Relaxed structures: MnSe

In MnSe, every Mn atom was replaced by Mg or Zn. Each began in the structure of MnSe, and the atoms and the lattice relaxed within its symmetry.

ZnSe (I-4m2), held on the lattice of MnSe, relaxed in PBE (GPAW):
{"group": "I-4m2", "cell": {"a": 4.143, "c": 5.7}, "sites": [["Se", "2c", 0, 0.5, 0.25], ["Zn", "2a", 0, 0, 0]]}
